Relaxed structures: Ba11Sr3

In Ba11Sr3, one Sr atom in 6 (12-fold site) was replaced by Ca or La. All runs used one cell of 28 atoms, in which the atoms and the lattice relaxed.

Ba11Sr3 (C2/m), relaxed in r2SCAN (our DFT code):
{"group": "C2/m", "cell": {"a": 22.106, "b": 18.967, "c": 4.429, "beta": 101.49}, "sites": [["Ba", "2a", 0, 0, 0], ["Ba", "4h", 0, 0.2368, 0.5], ["Ba", "8j", 0.1472, 0.3913, 0.6462], ["Ba", "8j", 0.1716, 0.1901, 0.1725], ["Sr", "2b", 0, 0.5, 0], ["Sr", "4i", 0.1954, 0, 0.6962]]}

Ba11Sr3 (C2/m), relaxed in PBEsol (our DFT code):
{"group": "C2/m", "cell": {"a": 21.048, "b": 18.213, "c": 4.288, "beta": 101.69}, "sites": [["Ba", "2a", 0, 0, 0], ["Ba", "4h", 0, 0.2302, 0.5], ["Ba", "8j", 0.1445, 0.3901, 0.6438], ["Ba", "8j", 0.172, 0.1919, 0.1726], ["Sr", "2b", 0, 0.5, 0], ["Sr", "4i", 0.1972, 0, 0.6973]]}

Ca substituting for Sr (12-fold site) in Ba11Sr3 (C2/m), 1 in 6, relaxed in r2SCAN (our DFT code):
28
Lattice="8.7706 0 0.0041 2.1879 -9.4179 -10.8808 2.1879 9.4179 -10.8808" pbc="T T T"
Ba 4.408 0 -21.653
Ba 8.762 0 -21.653
Sr 10.955 0 -17.518
Ca 6.576 0 -17.438
Ba 6.572 -5.806 -14.576
Ba 10.965 -5.79 -14.586
Ba 6.572 5.806 -14.576
Ba 10.965 5.79 -14.586
Ba 4.373 -2.019 -14.232
Ba 8.73 -2.026 -14.209
Ba 4.373 2.019 -14.232
Ba 8.73 2.026 -14.209
Ba 8.796 -4.754 -10.898
Ba 4.416 -4.69 -10.911
Sr 6.557 0 -10.886
Sr 10.948 0 -10.898
Ba 4.416 4.69 -10.911
Ba 8.796 4.754 -10.898
Ba 8.739 -2.052 -7.568
Ba 4.348 -2.042 -7.554
Ba 4.348 2.042 -7.554
Ba 8.739 2.052 -7.568
Ba 2.229 -5.908 -7.252
Ba 2.229 5.908 -7.252
Ba 6.563 -5.904 -7.244
Ba 6.563 5.904 -7.244
Sr 2.182 0 -4.127
Sr 6.576 0 -4.137

Ca substituting for Sr (12-fold site) in Ba11Sr3 (C2/m), 1 in 6, relaxed in PBEsol (our DFT code):
28
Lattice="8.5286 0 0.0051 2.1259 -9.0585 -10.3253 2.1259 9.0585 -10.3253" pbc="T T T"
Ba 4.264 0 -20.541
Ba 8.506 0 -20.54
Ca 6.388 0 -16.475
Sr 10.651 0 -16.541
Ba 6.384 -5.554 -13.889
Ba 10.651 -5.55 -13.891
Ba 6.384 5.554 -13.889
Ba 10.651 5.55 -13.891
Ba 4.269 -1.971 -13.375
Ba 8.511 -1.975 -13.363
Ba 4.269 1.971 -13.375
Ba 8.511 1.975 -13.363
Ba 4.26 -4.789 -10.353
Ba 4.26 4.789 -10.353
Ba 8.52 -4.822 -10.342
Sr 6.389 0 -10.332
Sr 10.656 0 -10.34
Ba 8.52 4.822 -10.342
Ba 4.255 -1.992 -7.297
Ba 8.523 -1.995 -7.303
Ba 4.255 1.992 -7.297
Ba 8.523 1.995 -7.303
Ba 2.151 -5.651 -6.826
Ba 6.376 -5.65 -6.821
Ba 2.151 5.651 -6.826
Ba 6.376 5.65 -6.821
Sr 2.129 0 -4.002
Sr 6.394 0 -4.001

Ca substituting for Sr (12-fold site) in Ba11Sr3 (C2/m), 1 in 6, relaxed in HSE06 (our DFT code):
28
Lattice="8.8783 0 -0.0235 2.249 -9.5475 -10.9847 2.249 9.5475 -10.9847" pbc="T T T"
Ba 4.526 0 -21.88
Ba 8.94 0 -21.897
Sr 11.147 0 -17.661
Ca 6.708 0 -17.561
Ba 6.689 -5.888 -14.759
Ba 11.132 -5.876 -14.774
Ba 6.689 5.888 -14.759
Ba 11.132 5.876 -14.774
Ba 4.461 -2.056 -14.305
Ba 8.879 -2.061 -14.307
Ba 4.461 2.056 -14.305
Ba 8.879 2.061 -14.307
Ba 8.932 -4.958 -11.02
Ba 4.497 -4.919 -11.019
Sr 6.673 0 -11.003
Sr 11.116 0 -11.029
Ba 4.497 4.919 -11.019
Ba 8.932 4.958 -11.02
Ba 4.445 -2.078 -7.704
Ba 8.89 -2.085 -7.723
Ba 4.445 2.078 -7.704
Ba 8.89 2.085 -7.723
Ba 2.281 -5.977 -7.269
Ba 6.676 -5.974 -7.28
Ba 2.281 5.977 -7.269
Ba 6.676 5.974 -7.28
Sr 6.67 0 -4.279
Sr 2.225 0 -4.238

Ca substituting for Sr (12-fold site) in Ba11Sr3 (C2/m), 1 in 6, relaxed in AM05 (SIESTA):
28
Lattice="8.2088 0 0.0082 2.0421 -8.8647 -9.9699 2.0421 8.8647 -9.9699" pbc="T T T"
Ba 4.397 0 -19.869
Ba 8.459 0 -19.866
Sr 10.36 0 -16.268
Ca 6.247 0 -16.219
Ba 6.443 -5.494 -13.427
Ba 10.554 -5.49 -13.43
Ba 6.443 5.494 -13.427
Ba 10.554 5.49 -13.43
Ba 3.497 -1.906 -13.024
Ba 7.592 -1.9 -13.021
Ba 3.497 1.906 -13.024
Ba 7.592 1.9 -13.021
Ba 8.75 -4.453 -9.98
Ba 4.65 -4.413 -9.993
Sr 5.746 0 -9.972
Sr 9.854 0 -9.969
Ba 4.65 4.413 -9.993
Ba 8.75 4.453 -9.98
Ba 3.473 -1.914 -6.926
Ba 7.577 -1.916 -6.923
Ba 3.473 1.914 -6.926
Ba 7.577 1.916 -6.923
Ba 2.371 -5.548 -6.553
Ba 2.371 5.548 -6.553
Ba 6.432 -5.542 -6.544
Ba 6.432 5.542 -6.544
Sr 2.169 0 -3.599
Sr 6.276 0 -3.576

La substituting for Sr (12-fold site) in Ba11Sr3 (C2/m), 1 in 6, relaxed in r2SCAN (our DFT code):
28
Lattice="8.7651 0 0.0108 2.1783 -9.3258 -10.8644 2.1783 9.3258 -10.8644" pbc="T T T"
Ba 4.388 0 -21.602
Ba 8.694 0 -21.585
Sr 10.937 0 -17.481
La 6.552 0 -17.338
Ba 6.551 -5.754 -14.529
Ba 10.937 -5.719 -14.53
Ba 10.937 5.719 -14.53
Ba 6.551 5.754 -14.529
Ba 4.44 -1.996 -14.245
Ba 8.701 -2.003 -14.23
Ba 4.44 1.996 -14.245
Ba 8.701 2.003 -14.23
Ba 8.733 -4.656 -10.883
Ba 4.361 -4.601 -10.903
Sr 2.18 0 -10.873
Sr 6.569 0 -10.868
Ba 4.361 4.601 -10.903
Ba 8.733 4.656 -10.883
Ba 8.759 -2.071 -7.514
Ba 4.388 -2.025 -7.523
Ba 4.388 2.025 -7.523
Ba 8.759 2.071 -7.514
Ba 2.251 -5.906 -7.279
Ba 6.49 -5.917 -7.272
Ba 2.251 5.906 -7.279
Ba 6.49 5.917 -7.272
Sr 2.177 0 -4.128
Sr 6.576 0 -4.102

La substituting for Sr (12-fold site) in Ba11Sr3 (C2/m), 1 in 6, relaxed in PBEsol (our DFT code):
28
Lattice="8.4861 0 0.0073 2.1127 -8.9798 -10.3156 2.1127 8.9798 -10.3156" pbc="T T T"
Ba 4.264 0 -20.47
Ba 8.429 0 -20.46
Sr 10.592 0 -16.5
La 6.348 0 -16.388
Ba 6.348 -5.511 -13.857
Ba 10.596 -5.47 -13.857
Ba 6.348 5.511 -13.857
Ba 10.596 5.47 -13.857
Ba 4.286 -1.939 -13.42
Ba 8.436 -1.946 -13.408
Ba 4.286 1.939 -13.42
Ba 8.436 1.946 -13.408
Ba 4.227 -4.644 -10.358
Ba 4.227 4.644 -10.358
Ba 8.463 -4.697 -10.344
Sr 6.364 0 -10.322
Sr 10.603 0 -10.337
Ba 8.463 4.697 -10.344
Ba 4.242 -1.969 -7.255
Ba 4.242 1.969 -7.255
Ba 8.486 -2.007 -7.248
Ba 8.486 2.007 -7.248
Ba 2.171 -5.667 -6.866
Ba 6.297 -5.667 -6.863
Ba 2.171 5.667 -6.866
Ba 6.297 5.667 -6.863
Sr 2.11 0 -3.974
Sr 6.372 0 -3.96

La substituting for Sr (12-fold site) in Ba11Sr3 (C2/m), 1 in 6, relaxed in HSE06 (our DFT code):
28
Lattice="8.8454 0 0.0008 2.2108 -9.4421 -10.9819 2.2108 9.4421 -10.9819" pbc="T T T"
Ba 4.45 0 -21.796
Ba 8.792 0 -21.786
Sr 11.059 0 -17.646
La 6.63 0 -17.473
Ba 6.625 -5.805 -14.728
Ba 11.049 -5.793 -14.716
Ba 6.625 5.805 -14.728
Ba 11.049 5.793 -14.716
Ba 4.504 -2.021 -14.374
Ba 8.793 -2.026 -14.366
Ba 4.504 2.021 -14.374
Ba 8.793 2.026 -14.366
Ba 8.819 -4.78 -11.01
Ba 4.413 -4.737 -11.024
Sr 2.215 0 -10.985
Sr 6.645 0 -10.991
Ba 4.413 4.737 -11.024
Ba 8.819 4.78 -11.01
Ba 4.444 -2.053 -7.642
Ba 8.854 -2.091 -7.633
Ba 4.444 2.053 -7.642
Ba 8.854 2.091 -7.633
Ba 2.274 -5.97 -7.342
Ba 6.567 -5.979 -7.338
Ba 2.274 5.97 -7.342
Ba 6.567 5.979 -7.338
Sr 2.208 0 -4.216
Sr 6.632 0 -4.208

La substituting for Sr (12-fold site) in Ba11Sr3 (C2/m), 1 in 6, relaxed in AM05 (SIESTA):
28
Lattice="8.2307 0 -0.0645 2.1377 -8.8052 -9.9216 2.1377 8.8052 -9.9216" pbc="T T T"
Ba 8.136 0 -19.677
Ba 12.336 0 -19.718
Sr 10.338 0 -16.092
La 6.22 0 -16.036
Ba 5.955 -5.419 -13.453
Ba 10.08 -5.424 -13.489
Ba 5.955 5.419 -13.453
Ba 10.08 5.424 -13.489
Ba 4.764 -1.881 -12.964
Ba 8.817 -1.905 -12.996
Ba 4.764 1.881 -12.964
Ba 8.817 1.905 -12.996
Ba 3.658 -4.433 -9.99
Ba 7.768 -4.434 -10.024
Sr 6.641 0 -9.979
Ba 3.658 4.433 -9.99
Ba 7.768 4.434 -10.024
Sr 2.52 0 -9.941
Ba 8.942 -1.925 -6.974
Ba 8.942 1.925 -6.974
Ba 4.829 -1.907 -6.928
Ba 4.829 1.907 -6.928
Ba 1.859 -5.579 -6.585
Ba 5.882 -5.603 -6.626
Ba 1.859 5.579 -6.585
Ba 5.882 5.603 -6.626
Sr 1.976 0 -3.538
Sr 6.085 0 -3.514
